Relaxed structures: Ti4NbW3Cu4

Hydrostatic pressure was applied to Ti4NbW3Cu4. The atoms and the lattice relaxed at each pressure.

Ti4NbW3Cu4 (P-1), relaxed in HSE06:
{"group": "P-1", "cell": {"a": 6.332, "b": 6.333, "c": 9.434, "alpha": 109.42, "beta": 90.18, "gamma": 90.05}, "sites": [["Cu", "2i", 0.1252, 0.6611, 0.5728], ["Cu", "2i", 0.126, 0.161, 0.5726], ["Cu", "2i", 0.3744, 0.3398, 0.4273], ["Cu", "2i", 0.3753, 0.8391, 0.429], ["Nb", "2i", 0.1267, 0.8311, 0.9157], ["Ti", "2i", 0.1253, 0.5108, 0.266], ["Ti", "2i", 0.1262, 0.0079, 0.2677], ["Ti", "2i", 0.3779, 0.9925, 0.7345], ["Ti", "2i", 0.3785, 0.4889, 0.7343], ["W", "2i", 0.1273, 0.3327, 0.9142], ["W", "2i", 0.3754, 0.1702, 0.0859], ["W", "2i", 0.3757, 0.6691, 0.0894]]}

Ti4NbW3Cu4 (P-1), relaxed in HSE12s:
{"group": "P-1", "cell": {"a": 6.329, "b": 6.33, "c": 9.449, "alpha": 90.21, "beta": 109.34, "gamma": 90.06}, "sites": [["Cu", "2i", 0.1599, 0.1258, 0.0727], ["Cu", "2i", 0.1612, 0.625, 0.0729], ["Cu", "2i", 0.339, 0.8754, 0.9293], ["Cu", "2i", 0.3391, 0.3739, 0.9274], ["Nb", "2i", 0.331, 0.6269, 0.4159], ["Ti", "2i", 0.0106, 0.6253, 0.765], ["Ti", "2i", 0.0109, 0.1212, 0.7646], ["Ti", "2i", 0.4928, 0.3737, 0.2333], ["Ti", "2i", 0.493, 0.8783, 0.2355], ["W", "2i", 0.1673, 0.3726, 0.5855], ["W", "2i", 0.1688, 0.8756, 0.5889], ["W", "2i", 0.3298, 0.1247, 0.4144]]}

Ti4NbW3Cu4 (P-1), at 2.5 GPa, relaxed in r2SCAN:
{"group": "P-1", "cell": {"a": 6.299, "b": 6.301, "c": 9.363, "alpha": 109.61, "beta": 90.04, "gamma": 90.03}, "sites": [["Cu", "2i", 0.1254, 0.6603, 0.5716], ["Cu", "2i", 0.1254, 0.161, 0.5717], ["Cu", "2i", 0.3752, 0.8397, 0.4296], ["Cu", "2i", 0.3752, 0.3396, 0.4282], ["Nb", "2i", 0.1261, 0.8307, 0.9138], ["Ti", "2i", 0.1262, 0.5118, 0.2697], ["Ti", "2i", 0.1265, 0.0094, 0.2713], ["Ti", "2i", 0.3768, 0.9913, 0.7306], ["Ti", "2i", 0.3771, 0.4879, 0.7305], ["W", "2i", 0.1267, 0.3328, 0.9131], ["W", "2i", 0.3761, 0.6688, 0.0895], ["W", "2i", 0.3763, 0.1703, 0.0869]]}

Ti4NbW3Cu4 (P-1), at 2.5 GPa, relaxed in PBEsol:
{"group": "P-1", "cell": {"a": 6.261, "b": 6.265, "c": 9.294, "alpha": 109.67, "beta": 90.0, "gamma": 90.01}, "sites": [["Cu", "2i", 0.1252, 0.6604, 0.5714], ["Cu", "2i", 0.1253, 0.161, 0.5718], ["Cu", "2i", 0.3752, 0.3395, 0.4281], ["Cu", "2i", 0.3753, 0.8395, 0.4294], ["Nb", "2i", 0.1258, 0.8306, 0.9131], ["Ti", "2i", 0.1263, 0.5115, 0.2697], ["Ti", "2i", 0.1265, 0.0094, 0.2712], ["Ti", "2i", 0.3765, 0.9913, 0.7306], ["Ti", "2i", 0.3766, 0.4884, 0.7305], ["W", "2i", 0.1264, 0.3325, 0.9125], ["W", "2i", 0.376, 0.6689, 0.0896], ["W", "2i", 0.3763, 0.1703, 0.0875]]}

Ti4NbW3Cu4 (P-1), at 2.5 GPa, relaxed in HSE06:
{"group": "P-1", "cell": {"a": 6.303, "b": 6.304, "c": 9.39, "alpha": 109.42, "beta": 90.17, "gamma": 90.05}, "sites": [["Cu", "2i", 0.1254, 0.6607, 0.5725], ["Cu", "2i", 0.1257, 0.1611, 0.5724], ["Cu", "2i", 0.3747, 0.3397, 0.4275], ["Cu", "2i", 0.3751, 0.8394, 0.4292], ["Nb", "2i", 0.1266, 0.8309, 0.9152], ["Ti", "2i", 0.1253, 0.5109, 0.2667], ["Ti", "2i", 0.126, 0.0084, 0.2684], ["Ti", "2i", 0.3777, 0.9921, 0.7338], ["Ti", "2i", 0.3784, 0.4886, 0.7336], ["W", "2i", 0.1272, 0.3325, 0.9138], ["W", "2i", 0.3755, 0.1703, 0.0863], ["W", "2i", 0.3756, 0.6692, 0.0897]]}

Ti4NbW3Cu4 (P-1), at 2.5 GPa, relaxed in HSE12s:
{"group": "P-1", "cell": {"a": 6.301, "b": 6.301, "c": 9.402, "alpha": 90.2, "beta": 109.36, "gamma": 90.06}, "sites": [["Cu", "2i", 0.1601, 0.1255, 0.0724], ["Cu", "2i", 0.1607, 0.6253, 0.0725], ["Cu", "2i", 0.339, 0.3742, 0.9277], ["Cu", "2i", 0.3394, 0.8751, 0.9294], ["Nb", "2i", 0.3309, 0.6268, 0.4154], ["Ti", "2i", 0.0107, 0.6253, 0.7658], ["Ti", "2i", 0.0112, 0.1213, 0.7655], ["Ti", "2i", 0.4922, 0.374, 0.2325], ["Ti", "2i", 0.4926, 0.878, 0.2347], ["W", "2i", 0.1675, 0.3727, 0.586], ["W", "2i", 0.169, 0.8756, 0.5893], ["W", "2i", 0.3297, 0.1247, 0.4139]]}

Ti4NbW3Cu4 (P-1), at 5 GPa, relaxed in r2SCAN:
{"group": "P-1", "cell": {"a": 6.272, "b": 6.275, "c": 9.323, "alpha": 109.61, "beta": 90.03, "gamma": 90.03}, "sites": [["Cu", "2i", 0.1253, 0.161, 0.5716], ["Cu", "2i", 0.1254, 0.6602, 0.5714], ["Cu", "2i", 0.3752, 0.8397, 0.4297], ["Cu", "2i", 0.3752, 0.3396, 0.4283], ["Nb", "2i", 0.126, 0.8306, 0.9134], ["Ti", "2i", 0.1262, 0.5119, 0.2701], ["Ti", "2i", 0.1264, 0.0098, 0.2717], ["Ti", "2i", 0.3767, 0.991, 0.7302], ["Ti", "2i", 0.377, 0.4878, 0.7301], ["W", "2i", 0.1267, 0.3326, 0.9128], ["W", "2i", 0.376, 0.669, 0.0898], ["W", "2i", 0.3763, 0.1704, 0.0873]]}

Ti4NbW3Cu4 (P-1), at 5 GPa, relaxed in PBEsol:
{"group": "P-1", "cell": {"a": 6.235, "b": 6.24, "c": 9.255, "alpha": 109.67, "beta": 90.0, "gamma": 90.01}, "sites": [["Cu", "2i", 0.1252, 0.6603, 0.5712], ["Cu", "2i", 0.1253, 0.161, 0.5717], ["Cu", "2i", 0.3752, 0.3395, 0.4282], ["Cu", "2i", 0.3753, 0.8395, 0.4294], ["Nb", "2i", 0.1257, 0.8305, 0.9128], ["Ti", "2i", 0.1262, 0.5116, 0.2701], ["Ti", "2i", 0.1264, 0.0097, 0.2716], ["Ti", "2i", 0.3763, 0.991, 0.7302], ["Ti", "2i", 0.3765, 0.4883, 0.7301], ["W", "2i", 0.1264, 0.3322, 0.9122], ["W", "2i", 0.376, 0.6691, 0.0899], ["W", "2i", 0.3763, 0.1704, 0.0879]]}

Ti4NbW3Cu4 (P-1), at 5 GPa, relaxed in HSE06:
{"group": "P-1", "cell": {"a": 6.276, "b": 6.278, "c": 9.348, "alpha": 109.44, "beta": 90.16, "gamma": 90.06}, "sites": [["Cu", "2i", 0.1254, 0.6606, 0.5722], ["Cu", "2i", 0.1257, 0.1611, 0.5722], ["Cu", "2i", 0.3748, 0.3398, 0.4277], ["Cu", "2i", 0.3751, 0.8394, 0.4293], ["Nb", "2i", 0.1265, 0.8308, 0.9148], ["Ti", "2i", 0.1253, 0.511, 0.2673], ["Ti", "2i", 0.1259, 0.0087, 0.269], ["Ti", "2i", 0.3774, 0.9918, 0.7331], ["Ti", "2i", 0.3781, 0.4885, 0.733], ["W", "2i", 0.1271, 0.3323, 0.9134], ["W", "2i", 0.3755, 0.1704, 0.0867], ["W", "2i", 0.3756, 0.6694, 0.09]]}

Ti4NbW3Cu4 (P-1), at 5 GPa, relaxed in HSE12s:
{"group": "P-1", "cell": {"a": 6.275, "b": 6.275, "c": 9.359, "alpha": 109.38, "beta": 90.19, "gamma": 90.06}, "sites": [["Cu", "2i", 0.1253, 0.6606, 0.5722], ["Cu", "2i", 0.1258, 0.1609, 0.5721], ["Cu", "2i", 0.3746, 0.3399, 0.4278], ["Cu", "2i", 0.3751, 0.8395, 0.4296], ["Nb", "2i", 0.1267, 0.8308, 0.915], ["Ti", "2i", 0.1253, 0.5109, 0.2665], ["Ti", "2i", 0.126, 0.0082, 0.2682], ["Ti", "2i", 0.3778, 0.9922, 0.7339], ["Ti", "2i", 0.3785, 0.4886, 0.7338], ["W", "2i", 0.1272, 0.3323, 0.9136], ["W", "2i", 0.3754, 0.1704, 0.0865], ["W", "2i", 0.3756, 0.6692, 0.0896]]}

Ti4NbW3Cu4 (P-1), at 10 GPa, relaxed in r2SCAN:
{"group": "P-1", "cell": {"a": 6.222, "b": 6.226, "c": 9.25, "alpha": 109.62, "beta": 90.02, "gamma": 90.02}, "sites": [["Cu", "2i", 0.1253, 0.1609, 0.5714], ["Cu", "2i", 0.1254, 0.6601, 0.571], ["Cu", "2i", 0.3752, 0.8398, 0.4299], ["Cu", "2i", 0.3753, 0.3397, 0.4285], ["Nb", "2i", 0.1258, 0.8304, 0.9128], ["Ti", "2i", 0.1261, 0.512, 0.2708], ["Ti", "2i", 0.1263, 0.0103, 0.2724], ["Ti", "2i", 0.3764, 0.9905, 0.7294], ["Ti", "2i", 0.3767, 0.4877, 0.7293], ["W", "2i", 0.1265, 0.3322, 0.9121], ["W", "2i", 0.376, 0.6693, 0.0903], ["W", "2i", 0.3763, 0.1706, 0.088]]}

Ti4NbW3Cu4 (P-1), at 10 GPa, relaxed in PBEsol:
{"group": "P-1", "cell": {"a": 6.188, "b": 6.192, "c": 9.182, "alpha": 109.67, "beta": 90.0, "gamma": 90.0}, "sites": [["Cu", "2i", 0.1253, 0.6602, 0.5709], ["Cu", "2i", 0.1254, 0.1608, 0.5715], ["Cu", "2i", 0.3752, 0.3396, 0.4284], ["Cu", "2i", 0.3753, 0.8396, 0.4295], ["Nb", "2i", 0.1256, 0.8303, 0.9122], ["Ti", "2i", 0.126, 0.5117, 0.2707], ["Ti", "2i", 0.1263, 0.0102, 0.2723], ["Ti", "2i", 0.3761, 0.9905, 0.7295], ["Ti", "2i", 0.3763, 0.4881, 0.7294], ["W", "2i", 0.1262, 0.3319, 0.9116], ["W", "2i", 0.3759, 0.6694, 0.0904], ["W", "2i", 0.3762, 0.1706, 0.0885]]}

Ti4NbW3Cu4 (P-1), at 10 GPa, relaxed in HSE06:
{"group": "P-1", "cell": {"a": 6.226, "b": 6.228, "c": 9.274, "alpha": 109.48, "beta": 90.12, "gamma": 90.06}, "sites": [["Cu", "2i", 0.1254, 0.6604, 0.5718], ["Cu", "2i", 0.1256, 0.161, 0.5719], ["Cu", "2i", 0.3749, 0.3398, 0.428], ["Cu", "2i", 0.3752, 0.8395, 0.4295], ["Nb", "2i", 0.1262, 0.8306, 0.9141], ["Ti", "2i", 0.1253, 0.5112, 0.2683], ["Ti", "2i", 0.1259, 0.0093, 0.27], ["Ti", "2i", 0.377, 0.9912, 0.7321], ["Ti", "2i", 0.3777, 0.4883, 0.7319], ["W", "2i", 0.1268, 0.332, 0.9127], ["W", "2i", 0.3756, 0.6697, 0.0905], ["W", "2i", 0.3757, 0.1706, 0.0875]]}

Ti4NbW3Cu4 (P-1), at 10 GPa, relaxed in HSE12s:
{"group": "P-1", "cell": {"a": 6.225, "b": 6.226, "c": 9.282, "alpha": 109.43, "beta": 90.15, "gamma": 90.06}, "sites": [["Cu", "2i", 0.1253, 0.6604, 0.5717], ["Cu", "2i", 0.1257, 0.1608, 0.5718], ["Cu", "2i", 0.3747, 0.34, 0.4282], ["Cu", "2i", 0.3752, 0.8396, 0.4298], ["Nb", "2i", 0.1264, 0.8306, 0.9143], ["Ti", "2i", 0.1253, 0.5111, 0.2677], ["Ti", "2i", 0.126, 0.0088, 0.2693], ["Ti", "2i", 0.3773, 0.9916, 0.7327], ["Ti", "2i", 0.378, 0.4884, 0.7326], ["W", "2i", 0.127, 0.3321, 0.9129], ["W", "2i", 0.3756, 0.1705, 0.0872], ["W", "2i", 0.3756, 0.6695, 0.0901]]}
